Relaxed structures from a DFT study of Sn on As's site in As2Te3 (C2/m)

They can include metastable forms and reference structures, such as a clean host or a free molecule. Learned potentials proposed many of the starting structures, and made any amorphous part.

A periodic cell (As19SnTe30, charge -1), relaxed in r2SCAN+rVV10:
50
Lattice="-0.8559 0 9.9521 7.3066 -10.0542 0.0239 7.3066 10.0542 0.0239" pbc="T T T"
Te 5.381 -5.983 0.343
Te 5.379 5.989 0.346
Te 5.363 -1.992 0.39
Te 12.749 0.002 0.37
Te 5.36 2 0.39
As 10.165 -4.037 1.394
As 10.235 0.003 1.425
As 10.166 4.043 1.394
As 2.823 -1.968 1.486
As 2.818 1.974 1.483
Te 7.404 -7.958 2.702
Te 7.457 -3.938 2.698
Te 7.526 0.002 2.725
Te 7.46 3.944 2.698
Te 7.406 7.962 2.701
Te 3.619 0.005 3.337
Te 3.582 -4.014 3.399
Te 11.021 -2.018 3.379
Te 11.022 2.022 3.38
Te 3.581 4.018 3.399
As 8.372 -5.987 4.17
As 8.536 -1.996 4.206
As 8.536 1.999 4.205
As 8.374 5.992 4.171
Sn 1.01 0.002 4.598
As 5.334 -6.002 5.792
As 5.311 -1.993 5.776
As 12.706 0.003 5.83
As 5.315 1.999 5.776
As 5.336 6.01 5.791
Te 2.814 -2.015 6.549
Te 2.816 2.022 6.547
Te 10.152 -4.024 6.572
Te 10.194 0.002 6.603
Te 10.15 4.03 6.573
Te 6.331 -8.016 7.295
Te 6.327 -3.986 7.265
Te 6.314 0.002 7.265
Te 6.328 3.992 7.266
Te 6.332 8.021 7.297
As 3.567 -4.004 8.604
As 10.895 -2.011 8.552
As 3.535 0.003 8.573
As 10.895 2.016 8.553
As 3.569 4.009 8.602
Te 8.357 -6.012 9.594
Te 8.391 -1.993 9.616
Te 1.023 0.002 9.604
Te 8.39 1.997 9.617
Te 8.355 6.018 9.598

A periodic cell (As19SnTe30, charge +1), relaxed in r2SCAN+rVV10:
50
Lattice="-0.8559 0 9.9521 7.3066 -10.0542 0.0239 7.3066 10.0542 0.0239" pbc="T T T"
Te 5.354 -2.012 0.312
Te 5.352 2.015 0.307
Te 5.391 -6.062 0.385
Te 12.739 -0.003 0.388
Te 5.39 6.067 0.378
As 10.128 -4 1.421
As 2.864 -2.054 1.43
As 10.212 -0.001 1.439
As 2.863 2.058 1.42
As 10.13 3.998 1.428
Te 7.482 -3.964 2.748
Te 7.59 0.001 2.759
Te 7.484 3.963 2.751
Te 7.47 -8.075 3.003
Te 7.469 8.074 3.007
Te 4.17 -0.001 3.239
Te 3.654 -4.059 3.356
Te 11.028 -2.008 3.355
Te 11.027 2.004 3.357
Te 3.656 4.058 3.352
As 8.472 -5.965 4.261
As 8.557 -2.016 4.257
As 8.557 2.013 4.258
As 8.47 5.962 4.267
Sn 1.742 0 4.525
As 5.146 -1.997 5.632
As 5.141 2 5.631
As 5.271 -6.047 5.759
As 12.553 0.004 5.807
As 5.268 6.053 5.753
Te 10.086 -3.985 6.582
Te 2.615 -2.055 6.553
Te 10.077 0.003 6.637
Te 2.613 2.055 6.557
Te 10.089 3.984 6.586
Te 6.186 0.002 7.066
Te 6.225 -3.986 7.181
Te 6.224 3.99 7.174
Te 6.262 -8.055 7.279
Te 6.262 8.059 7.275
As 3.617 -4.126 8.636
As 10.853 -1.975 8.592
As 3.503 -0.003 8.556
As 10.854 1.977 8.598
As 3.619 4.127 8.628
Te 8.33 -1.998 9.616
Te 1.038 -0.004 9.634
Te 8.329 1.999 9.62
Te 8.374 -6.028 9.662
Te 8.373 6.026 9.67

A periodic cell (As19SnTe30, atomic moments summing to 0.7 μB), relaxed in r2SCAN+rVV10:
50
Lattice="-0.8559 0 9.9521 7.3066 -10.0542 0.0239 7.3066 10.0542 0.0239" pbc="T T T"
Te 5.388 -5.981 0.349
Te 5.386 5.991 0.347
Te 5.36 -1.996 0.372
Te 12.751 0.006 0.376
Te 5.356 2.012 0.37
As 10.148 -4.024 1.388
As 10.239 0.001 1.445
As 10.152 4.028 1.395
As 2.831 -1.986 1.471
As 2.826 1.987 1.463
Te 7.423 -7.96 2.737
Te 7.455 -3.942 2.701
Te 7.457 3.945 2.704
Te 7.426 7.962 2.742
Te 7.542 0 2.756
Te 3.69 0.002 3.309
Te 3.584 -4.021 3.393
Te 11.019 -2.036 3.378
Te 11.02 2.036 3.381
Te 3.578 4.024 3.389
As 8.376 -5.983 4.189
As 8.54 -2.009 4.227
As 8.538 2.008 4.229
As 8.381 5.984 4.192
Sn 1.093 0.006 4.567
As 5.281 -1.994 5.725
As 5.28 1.999 5.723
As 5.351 -6.015 5.785
As 12.677 0.004 5.829
As 5.35 6.023 5.78
Te 10.165 -4.02 6.571
Te 2.795 -2.019 6.56
Te 10.161 0.005 6.63
Te 2.791 2.028 6.558
Te 10.165 4.032 6.576
Te 6.273 0.005 7.216
Te 6.303 3.982 7.246
Te 6.321 -8.027 7.311
Te 6.303 -3.973 7.251
Te 6.319 8.032 7.311
As 3.575 -4.02 8.6
As 10.904 -2.011 8.573
As 3.526 0.002 8.572
As 10.905 2.021 8.574
As 3.573 4.026 8.591
Te 8.354 -6.019 9.6
Te 8.392 -1.975 9.617
Te 1.017 -0.005 9.608
Te 8.391 1.984 9.623
Te 8.354 6.017 9.605

A periodic cell (As19SnTe30, charge -1), relaxed in r2SCAN+rVV10:
50
Lattice="-0.8559 0 9.9521 7.3066 -10.0542 0.0239 7.3066 10.0542 0.0239" pbc="T T T"
Te 5.353 -6.058 0.365
Te 12.683 0 0.423
Te 5.353 6.059 0.366
Te 5.458 -2.087 0.451
Te 5.457 2.085 0.453
As 10.123 -4.029 1.424
As 2.894 -1.998 1.424
As 10.155 0.001 1.4
As 2.894 1.992 1.422
As 10.121 4.027 1.424
Te 7.435 -0.001 2.744
Te 7.533 -8.034 2.774
Te 7.467 -4.066 2.773
Te 7.467 4.064 2.771
Te 7.528 8.031 2.772
Te 3.681 -4.068 3.365
Te 10.925 -2.006 3.372
Te 3.68 -0.001 3.405
Te 10.922 2.005 3.371
Te 3.685 4.066 3.363
As 8.462 -2.006 4.221
As 1.212 -0.003 4.243
As 8.46 2.004 4.222
As 8.534 -6.04 4.274
As 8.529 6.038 4.273
As 5.278 -2.129 5.741
As 5.282 2.134 5.742
As 5.298 -6.066 5.782
As 12.576 -0.003 5.765
As 5.293 6.065 5.779
Te 2.787 -2.103 6.519
Te 10.085 -0.001 6.542
Te 2.792 2.103 6.52
Te 10.122 -4.005 6.633
Te 10.125 4.003 6.629
Te 6.373 -0.002 7.048
Te 6.292 -8.085 7.238
Te 6.29 8.08 7.239
Te 6.292 -4.077 7.263
Te 6.293 4.08 7.263
Sn 3.666 -0.001 8.512
As 3.594 -4.066 8.595
As 10.851 -2.012 8.6
As 10.852 2.01 8.598
As 3.596 4.063 8.598
Te 8.364 -6.062 9.636
Te 8.32 -2.004 9.6
Te 8.321 2.003 9.598
Te 8.361 6.06 9.636
Te 0.944 -0.001 9.728

A periodic cell (As19SnTe30, charge +1), relaxed in r2SCAN+rVV10:
50
Lattice="-0.8559 0 9.9521 7.3066 -10.0542 0.0239 7.3066 10.0542 0.0239" pbc="T T T"
Te 5.412 -6.056 0.376
Te 5.408 -2.045 0.407
Te 12.683 0.001 0.419
Te 5.404 2.042 0.407
Te 5.415 6.052 0.373
As 10.175 -3.977 1.413
As 10.168 -0.003 1.431
As 2.838 2.057 1.446
As 10.171 3.971 1.413
As 2.842 -2.063 1.453
Te 7.489 -8.027 2.739
Te 7.455 -4.026 2.706
Te 7.436 -0.004 2.704
Te 7.451 4.022 2.705
Te 7.491 8.019 2.739
Te 3.635 -4.042 3.38
Te 10.924 -2.027 3.431
Te 3.624 -0.004 3.389
Te 10.921 2.019 3.431
Te 3.632 4.035 3.378
As 8.455 -6.023 4.245
As 8.426 -2.015 4.2
As 1.158 -0.004 4.21
As 8.421 2.009 4.197
As 8.456 6.014 4.246
As 5.249 -2.079 5.646
As 5.252 2.076 5.65
As 5.365 -6.059 5.794
As 12.685 -0.002 5.817
As 5.364 6.055 5.794
Te 10.178 -4.021 6.618
Te 2.77 -2.067 6.557
Te 10.202 -0.004 6.614
Te 2.771 2.061 6.557
Te 10.179 4.018 6.617
Te 6.202 -0.003 7.086
Te 6.328 -3.993 7.229
Te 6.328 3.991 7.233
Te 6.354 -8.058 7.306
Te 6.355 8.052 7.304
As 3.623 -4.108 8.598
As 10.918 -1.985 8.584
Sn 3.467 -0.003 8.561
As 10.919 1.982 8.584
As 3.624 4.104 8.599
Te 8.383 -5.998 9.625
Te 8.389 -1.986 9.604
Te 8.389 1.979 9.606
Te 8.381 5.992 9.623
Te 0.85 -0.006 9.75

A periodic cell (As19SnTe30, atomic moments summing to 0.6 μB), relaxed in r2SCAN+rVV10:
50
Lattice="-0.8559 0 9.9521 7.3066 -10.0542 0.0239 7.3066 10.0542 0.0239" pbc="T T T"
Te 5.365 -6.069 0.368
Te 5.445 -2.08 0.439
Te 12.664 0.005 0.407
Te 5.443 2.079 0.439
Te 5.371 6.073 0.364
As 10.137 -4.005 1.418
As 2.875 -2.025 1.444
As 10.142 0.001 1.404
As 2.87 2.02 1.435
As 10.126 4.006 1.415
Te 7.458 -4.054 2.745
Te 7.426 -0.001 2.722
Te 7.451 4.056 2.742
Te 7.524 -8.034 2.765
Te 7.52 8.038 2.762
Te 3.663 -4.054 3.37
Te 10.915 -2.01 3.384
Te 3.667 0 3.403
Te 10.906 2.016 3.384
Te 3.674 4.052 3.368
As 8.439 -2.01 4.205
As 1.201 0 4.239
As 8.43 2.01 4.204
As 8.513 -6.031 4.262
As 8.502 6.032 4.261
As 5.274 -2.112 5.707
As 5.278 2.116 5.709
As 5.312 -6.06 5.779
As 12.591 0.003 5.775
As 5.304 6.062 5.775
Te 2.793 -2.077 6.55
Te 10.127 -4.019 6.625
Te 10.109 0.002 6.566
Te 2.797 2.078 6.55
Te 10.132 4.022 6.62
Te 6.302 -0.002 7.072
Te 6.294 -8.071 7.258
Te 6.304 -4.053 7.254
Te 6.307 4.059 7.252
Te 6.292 8.072 7.251
As 3.598 -4.089 8.598
As 10.865 -1.997 8.583
Sn 3.598 -0.001 8.554
As 10.863 2 8.583
As 3.604 4.085 8.599
Te 8.367 -6.041 9.63
Te 8.336 -2.002 9.6
Te 8.332 2 9.598
Te 8.362 6.045 9.628
Te 0.927 0 9.731

A periodic cell (As39SnTe60, charge -1), relaxed in r2SCAN+rVV10:
100
Lattice="-14.6132 0 -0.0479 -6.4507 10.0542 -9.9761 -6.4507 -10.0542 -9.9761" pbc="T T T"
Te -14.776 0 -19.651
As -17.328 0.005 -18.554
Te -19.91 0.004 -17.126
Te -12.607 -2.013 -17.038
Te -12.604 2.017 -17.04
Te -16.395 -2 -16.619
Te -23.688 -0.001 -16.641
Te -16.399 2.007 -16.62
As -18.837 -1.992 -15.585
As -18.842 2.004 -15.587
As -11.506 -4.011 -15.519
As -11.494 0.003 -15.51
As -11.504 4.017 -15.524
As -22.398 -2.053 -14.469
As -22.404 2.054 -14.47
As -15.096 -4.03 -14.391
As -15.038 -0.003 -14.373
As -15.091 4.023 -14.385
Te -10.236 -6.058 -13.35
Te -17.536 -4.013 -13.362
Te -10.254 -2.078 -13.431
Te -17.499 -0.001 -13.388
Te -10.256 2.075 -13.427
Te -17.535 4.014 -13.359
Te -10.239 6.052 -13.346
Te -21.204 -0.001 -13.079
Te -14.014 -6.036 -12.877
Te -21.317 -4.043 -12.917
Te -13.984 -2.02 -12.865
Te -13.984 2.017 -12.861
Te -21.319 4.039 -12.918
Te -14.013 6.031 -12.871
As -9.322 -8.066 -11.398
As -16.628 -6.028 -11.411
As -9.293 -4.052 -11.366
As -16.628 -2.012 -11.412
Sn -9.223 0 -11.418
As -16.633 2.009 -11.412
As -9.296 4.051 -11.361
As -16.628 6.025 -11.411
As -9.327 8.061 -11.396
Te -19.171 -2.017 -10.384
Te -19.175 2.01 -10.385
Te -11.856 -8.05 -10.313
Te -19.166 -6.048 -10.347
Te -11.844 -4.026 -10.315
Te -11.848 4.027 -10.304
Te -19.168 6.044 -10.35
Te -11.86 8.049 -10.308
Te -11.96 -0.001 -10.218
Te -15.649 -8.038 -9.691
Te -8.346 -6.058 -9.669
Te -15.669 -4.018 -9.675
Te -15.688 0.002 -9.658
Te -15.672 4.023 -9.674
Te -8.349 6.061 -9.668
Te -15.653 8.046 -9.688
Te -8.304 2.142 -9.552
Te -8.3 -2.144 -9.55
As -18.195 -8.036 -8.597
As -10.887 -6.033 -8.571
As -18.222 -4.013 -8.608
As -10.886 -2.003 -8.583
As -18.23 0.007 -8.636
As -10.892 2.005 -8.582
As -18.226 4.026 -8.605
As -10.89 6.042 -8.565
As -18.198 8.042 -8.596
Te -13.477 -6.037 -7.122
Te -6.197 -4.045 -7.102
Te -13.491 -2.021 -7.105
Te -6.243 -0.001 -7.143
Te -13.493 2.027 -7.1
Te -6.2 4.044 -7.103
Te -13.477 6.046 -7.116
Te -17.251 -6.001 -6.687
Te -17.315 -1.996 -6.685
Te -17.317 1.999 -6.688
Te -17.256 6.003 -6.69
Te -9.978 -4.034 -6.607
Te -9.961 0 -6.637
Te -9.977 4.035 -6.605
As -12.415 -4.026 -5.585
As -5.154 -2.011 -5.625
As -12.406 0.003 -5.609
As -5.155 2.016 -5.625
As -12.412 4.036 -5.579
As -15.961 -4.002 -4.442
As -8.655 -2.018 -4.414
As -15.965 -0.003 -4.435
As -8.657 2.01 -4.417
As -15.956 3.996 -4.439
Te -11.097 -2.012 -3.387
Te -3.796 0 -3.37
Te -11.098 2.012 -3.387
Te -14.875 -2 -2.925
Te -7.569 -0.001 -2.905
Te -14.87 1.995 -2.922
As -10.17 -0.002 -1.434
Te -12.706 -0.001 -0.348

A periodic cell (As39SnTe60, atomic moments summing to 0.6 μB), relaxed in r2SCAN+rVV10:
100
Lattice="-14.6132 0 -0.0479 -6.4507 10.0542 -9.9761 -6.4507 -10.0542 -9.9761" pbc="T T T"
Te -14.799 -0.001 -19.645
As -17.336 0.002 -18.556
Te -12.626 -2.011 -17.057
Te -19.933 0.001 -17.108
Te -12.626 2.01 -17.059
Te -23.706 -0.001 -16.654
Te -16.409 -2.006 -16.624
Te -16.411 2.007 -16.623
As -11.544 -4.025 -15.559
As -18.848 -2 -15.585
As -18.852 2.007 -15.589
As -11.55 4.029 -15.564
As -11.518 0.001 -15.535
As -22.397 -2.06 -14.476
As -22.399 2.058 -14.478
As -15.085 -4.02 -14.372
As -15.05 -0.004 -14.359
As -15.084 4.014 -14.374
Te -17.535 -4.01 -13.363
Te -10.231 -2.063 -13.41
Te -17.51 -0.001 -13.378
Te -10.231 2.059 -13.41
Te -17.533 4.007 -13.361
Te -10.235 -6.035 -13.336
Te -10.24 6.029 -13.333
Te -21.26 0.002 -13.021
Te -14.018 -6.035 -12.868
Te -21.311 -4.04 -12.922
Te -21.313 4.036 -12.923
Te -14.016 6.028 -12.869
Te -13.994 -2.014 -12.841
Te -13.995 2.01 -12.843
As -9.332 -8.058 -11.4
As -16.634 -6.027 -11.414
As -9.3 -4.061 -11.363
As -16.632 -2.009 -11.411
Sn -9.278 0.001 -11.397
As -16.63 2.006 -11.409
As -9.303 4.06 -11.36
As -16.63 6.022 -11.417
As -9.337 8.049 -11.4
Te -19.175 -2.008 -10.36
Te -19.174 2 -10.363
Te -11.866 -8.048 -10.316
Te -19.172 -6.034 -10.345
Te -11.849 -4.024 -10.309
Te -11.851 4.02 -10.305
Te -19.169 6.025 -10.346
Te -11.87 8.044 -10.311
Te -11.966 -0.001 -10.212
Te -15.661 -8.042 -9.694
Te -8.352 -6.054 -9.662
Te -15.669 -4.016 -9.676
Te -15.682 -0.001 -9.658
Te -15.666 4.019 -9.677
Te -8.354 6.056 -9.661
Te -15.66 8.042 -9.694
Te -8.311 -2.11 -9.572
Te -8.31 2.109 -9.573
As -18.199 -8.042 -8.607
As -10.898 -6.046 -8.571
As -18.215 -4.01 -8.611
As -10.899 -2.02 -8.556
As -18.213 0.002 -8.613
As -10.899 2.024 -8.554
As -18.213 4.012 -8.612
As -10.9 6.051 -8.566
As -18.199 8.043 -8.607
Te -13.488 -6.04 -7.127
Te -6.204 -4.027 -7.107
Te -13.486 -2.021 -7.104
Te -6.225 0.003 -7.1
Te -13.482 2.022 -7.102
Te -6.198 4.028 -7.105
Te -13.486 6.042 -7.12
Te -17.273 -6.011 -6.674
Te -17.301 -2.007 -6.667
Te -17.296 2.004 -6.667
Te -17.268 6.01 -6.676
Te -9.974 -4.034 -6.621
Te -9.965 -0.001 -6.616
Te -9.972 4.035 -6.619
As -12.413 -4.032 -5.593
As -5.135 -2.011 -5.6
As -12.403 0.001 -5.586
As -5.129 2.015 -5.597
As -12.409 4.036 -5.586
As -15.96 -4.006 -4.437
As -8.663 -2.019 -4.414
As -15.968 -0.006 -4.433
As -8.663 2.011 -4.414
As -15.955 3.999 -4.436
Te -11.106 -2.019 -3.386
Te -3.802 -0.002 -3.367
Te -11.106 2.015 -3.386
Te -14.883 -2.006 -2.916
Te -7.581 -0.003 -2.902
Te -14.878 1.995 -2.919
As -10.18 -0.004 -1.441
Te -12.717 -0.004 -0.354

A periodic cell (As19SnTe30, charge +1), relaxed in r2SCAN+rVV10:
50
Lattice="-0.8559 0 9.9521 7.3066 -10.0542 0.0239 7.3066 10.0542 0.0239" pbc="T T T"
Te 5.385 6.084 0.346
Te 5.412 -6.056 0.374
Te 5.402 -2.032 0.387
Te 12.668 0.014 0.415
Te 5.373 2.064 0.365
As 10.145 -3.928 1.391
As 10.149 0.033 1.412
As 2.81 2.092 1.429
As 10.165 3.971 1.386
As 2.845 -2.088 1.451
Te 7.38 0.023 2.634
Te 7.409 4.041 2.639
Te 7.417 -4.005 2.681
Te 7.49 8.033 2.735
Te 7.484 -8.021 2.752
Te 3.615 4.07 3.346
Te 3.598 -4.054 3.371
Te 10.866 -1.986 3.401
Te 3.649 0.001 3.367
Te 10.852 2.03 3.419
As 8.338 2.028 4.148
As 8.444 -5.993 4.23
As 8.361 -1.976 4.156
As 1.192 0.005 4.207
As 8.411 6.002 4.222
As 5.246 -2.049 5.645
As 5.192 2.082 5.609
As 5.482 -6.044 5.828
As 12.782 0.023 5.843
As 5.356 6.077 5.773
Te 2.721 2.072 6.537
Te 10.166 -3.986 6.585
Te 2.766 -2.071 6.551
Te 10.275 0.03 6.567
Te 10.269 4.028 6.571
Te 6.155 0.031 7.073
Te 6.29 3.996 7.191
Te 6.361 -3.952 7.251
Te 6.367 8.046 7.326
Te 6.423 -8.054 7.384
As 3.641 -4.104 8.582
As 10.894 -1.953 8.552
Sn 3.408 0.004 8.55
As 10.935 1.995 8.567
As 3.598 4.129 8.578
Te 8.395 2.009 9.547
Te 8.356 -5.978 9.62
Te 8.369 -1.949 9.567
Te 8.393 5.994 9.594
Te 0.807 -0.004 9.756

A periodic cell (As39SnTe60, charge +1), relaxed in r2SCAN+rVV10:
100
Lattice="-14.6132 0 -0.0479 -6.4507 10.0542 -9.9761 -6.4507 -10.0542 -9.9761" pbc="T T T"
Te -14.781 -0.015 -19.635
As -17.316 0.001 -18.562
Te -12.617 -2.011 -17.101
Te -19.918 -0.002 -17.088
Te -12.617 2.009 -17.1
Te -23.703 -0.008 -16.687
Te -16.388 -2.022 -16.646
Te -16.39 1.994 -16.641
As -11.542 -4.025 -15.608
As -18.816 -2.005 -15.591
As -11.518 -0.001 -15.592
As -18.822 2.01 -15.596
As -11.549 4.03 -15.608
As -22.368 -2.092 -14.478
As -22.374 2.047 -14.484
As -15.05 3.989 -14.355
As -15.053 -4.034 -14.345
As -15.044 -0.028 -14.328
Te -10.176 -2.029 -13.379
Te -10.18 2.01 -13.379
Te -10.206 -6.024 -13.316
Te -17.5 -4.017 -13.342
Te -17.497 -0.011 -13.35
Te -17.494 3.992 -13.347
Te -10.209 6.004 -13.311
Te -21.299 -0.019 -12.957
Te -13.983 -6.048 -12.856
Te -21.281 -4.055 -12.922
Te -21.273 4.008 -12.925
Te -13.984 6.01 -12.861
Te -13.976 -2.036 -12.819
Te -13.977 1.983 -12.827
As -9.302 -8.075 -11.398
As -16.593 -6.045 -11.405
As -9.273 -4.095 -11.352
As -16.589 -2.016 -11.399
Sn -9.271 -0.015 -11.368
As -16.585 1.987 -11.402
As -9.271 4.057 -11.351
As -16.588 5.996 -11.418
As -9.303 8.021 -11.398
Te -19.138 -6.029 -10.353
Te -19.135 6.006 -10.351
Te -11.842 -8.057 -10.316
Te -11.822 -4.026 -10.299
Te -19.141 -1.996 -10.332
Te -19.136 2.004 -10.328
Te -11.817 4.005 -10.304
Te -11.84 8.033 -10.314
Te -11.931 -0.012 -10.206
Te -15.628 -8.057 -9.69
Te -8.318 -6.067 -9.66
Te -15.628 -4.025 -9.675
Te -15.644 -0.012 -9.651
Te -15.62 4 -9.683
Te -8.321 6.043 -9.653
Te -15.631 8.024 -9.696
Te -8.289 -2.095 -9.582
Te -8.293 2.072 -9.589
As -18.176 -8.054 -8.631
As -10.871 -6.063 -8.58
As -18.177 -4 -8.62
As -18.171 0.01 -8.594
As -18.172 4.01 -8.616
As -10.879 6.059 -8.57
As -18.179 8.048 -8.63
As -10.878 -2.034 -8.537
As -10.88 2.041 -8.534
Te -13.455 -6.041 -7.129
Te -6.174 -4.013 -7.119
Te -13.431 -2.021 -7.102
Te -6.169 0.003 -7.073
Te -13.428 2.021 -7.098
Te -6.156 4.015 -7.112
Te -13.45 6.041 -7.12
Te -17.255 -6.044 -6.667
Te -17.254 -2.023 -6.66
Te -17.242 2.003 -6.662
Te -9.932 4.014 -6.654
Te -17.25 6.033 -6.661
Te -9.938 -4.041 -6.643
Te -9.931 -0.011 -6.61
As -12.37 -4.037 -5.597
As -5.082 -2.009 -5.595
As -12.352 0.002 -5.568
As -5.063 2.017 -5.586
As -12.355 4.039 -5.593
As -15.931 -4.036 -4.418
As -8.635 -2.038 -4.401
As -15.939 -0.027 -4.42
As -8.63 1.994 -4.399
As -15.936 3.989 -4.432
Te -11.07 -2.035 -3.369
Te -3.771 -0.012 -3.355
Te -11.063 2.011 -3.372
Te -14.853 -2.025 -2.909
Te -7.551 -0.022 -2.894
Te -14.858 1.984 -2.913
As -10.135 -0.027 -1.442
Te -12.689 -0.013 -0.371

A periodic cell (As19SnTe30, charge +1), relaxed in HSE06:
50
Lattice="-0.8559 0 9.9521 7.3066 -10.0542 0.0239 7.3066 10.0542 0.0239" pbc="T T T"
Te 5.389 -6.061 0.355
Te 5.392 -2.059 0.391
Te 12.669 0 0.395
Te 5.391 2.054 0.391
Te 5.39 6.057 0.356
As 10.182 -3.965 1.412
As 10.178 -0.002 1.433
As 10.181 3.959 1.41
As 2.861 -2.068 1.46
As 2.859 2.063 1.453
Te 7.522 -8.025 2.737
Te 7.476 -4.016 2.693
Te 7.446 -0.003 2.683
Te 7.477 4.011 2.693
Te 7.523 8.019 2.737
Te 3.633 -4.041 3.366
Te 10.91 -2.023 3.415
Te 3.634 -0.004 3.38
Te 10.909 2.014 3.418
Te 3.633 4.034 3.364
As 8.482 -6.013 4.223
As 8.43 -2.004 4.167
As 1.18 -0.003 4.2
As 8.428 1.997 4.167
As 8.481 6.006 4.226
As 5.224 -2.073 5.662
As 5.227 2.07 5.665
As 5.361 -6.058 5.82
As 5.362 6.053 5.82
As 12.697 -0.001 5.855
Te 10.191 -4.022 6.622
Te 2.774 -2.051 6.553
Te 10.222 -0.003 6.611
Te 2.775 2.045 6.552
Te 10.192 4.017 6.621
Te 6.131 -0.002 7.12
Te 6.303 -3.989 7.223
Te 6.304 3.985 7.227
Te 6.339 -8.048 7.329
Te 6.339 8.042 7.327
As 3.6 -4.116 8.598
As 10.907 -1.981 8.582
Sn 3.437 -0.003 8.581
As 10.908 1.977 8.583
As 3.602 4.112 8.6
Te 8.397 -5.997 9.641
Te 8.409 -1.987 9.625
Te 8.409 1.979 9.626
Te 8.396 5.988 9.64
Te 0.857 -0.005 9.786

A periodic cell (As19SnTe30, net moment 1 μB), relaxed in HSE06:
50
Lattice="-0.8559 0 9.9521 7.3066 -10.0542 0.0239 7.3066 10.0542 0.0239" pbc="T T T"
Te 5.348 -6.069 0.346
Te 5.352 6.074 0.346
Te 5.425 -2.093 0.413
Te 12.637 0.003 0.393
Te 5.425 2.093 0.41
As 10.155 -4.003 1.42
As 2.894 -2.028 1.443
As 10.147 0.002 1.409
As 2.891 2.024 1.436
As 10.149 4.004 1.417
Te 7.483 -4.037 2.728
Te 7.432 0 2.703
Te 7.478 4.039 2.724
Te 7.548 -8.026 2.762
Te 7.545 8.03 2.759
Te 3.659 -4.06 3.355
Te 10.904 -2.006 3.385
Te 3.668 0 3.385
Te 10.898 2.01 3.386
Te 3.666 4.062 3.355
As 8.528 -6.021 4.242
As 8.44 -1.997 4.182
As 1.217 0 4.218
As 8.434 1.997 4.179
As 8.519 6.022 4.24
As 5.259 -2.103 5.715
As 5.26 2.107 5.715
As 5.309 -6.061 5.812
As 12.6 0.002 5.812
As 5.303 6.063 5.808
Te 2.798 -2.081 6.526
Te 2.799 2.083 6.527
Te 10.141 -4.011 6.631
Te 10.124 0.002 6.577
Te 10.145 4.015 6.628
Te 6.261 0 7.09
Te 6.281 -8.067 7.284
Te 6.279 -4.042 7.261
Te 6.279 4.045 7.259
Te 6.28 8.067 7.279
Sn 3.564 -0.001 8.544
As 3.579 -4.092 8.601
As 10.849 -1.989 8.585
As 10.849 1.991 8.586
As 3.583 4.092 8.603
Te 8.383 -6.034 9.649
Te 8.357 -2 9.625
Te 8.355 2 9.623
Te 8.379 6.035 9.646
Te 0.934 0.001 9.776

A periodic cell (As19SnTe30, charge -1), relaxed in HSE06:
50
Lattice="-0.8559 0 9.9521 7.3066 -10.0542 0.0239 7.3066 10.0542 0.0239" pbc="T T T"
Te 5.33 -6.066 0.347
Te 5.445 -2.107 0.423
Te 12.644 0 0.416
Te 5.446 2.106 0.424
Te 5.33 6.068 0.35
As 10.138 -4.038 1.429
As 2.917 -1.997 1.417
As 10.151 0.001 1.405
As 2.916 1.991 1.417
As 10.137 4.036 1.428
Te 7.439 -0.001 2.727
Te 7.556 -8.024 2.774
Te 7.49 -4.048 2.755
Te 7.489 4.046 2.752
Te 7.554 8.023 2.772
Te 3.676 -4.08 3.354
Te 10.912 -2.002 3.37
Te 3.686 -0.002 3.383
Te 10.911 2.001 3.37
Te 3.68 4.078 3.354
As 8.46 -1.995 4.199
As 1.232 -0.002 4.22
As 8.459 1.992 4.198
As 8.549 -6.031 4.255
As 8.544 6.029 4.253
As 5.279 -2.132 5.747
As 5.279 2.136 5.745
As 5.292 -6.074 5.816
As 12.577 -0.002 5.8
As 5.288 6.072 5.815
Te 2.806 -2.131 6.486
Te 2.807 2.132 6.486
Te 10.13 -3.998 6.641
Te 10.093 0 6.55
Te 10.133 3.996 6.639
Te 6.347 -0.001 7.053
Te 6.277 -8.081 7.267
Te 6.266 -4.079 7.284
Te 6.267 4.079 7.283
Te 6.276 8.077 7.265
Sn 3.643 -0.001 8.482
As 3.577 -4.072 8.603
As 10.827 -2.003 8.603
As 10.829 2.001 8.602
As 3.578 4.069 8.607
Te 8.339 -2.005 9.625
Te 8.339 2.003 9.624
Te 8.38 -6.061 9.652
Te 8.378 6.059 9.651
Te 0.964 -0.001 9.774

A periodic cell (As19SnTe30, charge +1), relaxed in DD-RSH-CAM:
50
Lattice="-0.8559 0 9.9521 7.3066 -10.0542 0.0239 7.3066 10.0542 0.0239" pbc="T T T"
Te 5.399 -6.062 0.363
Te 5.409 -2.068 0.412
Te 12.676 0 0.407
Te 5.409 2.064 0.413
Te 5.4 6.058 0.364
As 10.172 -3.977 1.422
As 10.163 -0.003 1.445
As 10.171 3.971 1.419
As 2.847 -2.07 1.464
As 2.845 2.063 1.457
Te 7.506 -8.027 2.73
Te 7.465 -4.014 2.688
Te 7.434 -0.002 2.687
Te 7.467 4.008 2.688
Te 7.508 8.021 2.73
Te 3.643 -4.044 3.378
Te 10.924 -2.026 3.428
Te 3.64 -0.003 3.392
Te 10.919 2.019 3.43
Te 3.643 4.036 3.376
As 8.473 -6.014 4.234
As 8.43 -2.005 4.18
As 1.172 -0.003 4.212
As 8.425 1.997 4.181
As 8.473 6.007 4.237
As 5.234 -2.08 5.645
As 5.237 2.077 5.648
As 5.364 -6.056 5.803
As 12.691 -0.001 5.837
As 5.364 6.052 5.803
Te 2.767 -2.066 6.539
Te 2.767 2.06 6.538
Te 10.181 -4.02 6.618
Te 10.204 -0.002 6.6
Te 10.183 4.016 6.617
Te 6.153 -0.002 7.104
Te 6.308 -3.991 7.234
Te 6.309 3.988 7.237
Te 6.345 -8.047 7.324
Te 6.345 8.041 7.322
As 3.617 -4.104 8.592
As 10.92 -1.98 8.575
Sn 3.455 -0.003 8.575
As 10.921 1.976 8.576
As 3.619 4.1 8.593
Te 8.386 -5.994 9.629
Te 8.404 -1.989 9.622
Te 8.402 1.981 9.623
Te 8.384 5.986 9.626
Te 0.847 -0.006 9.778
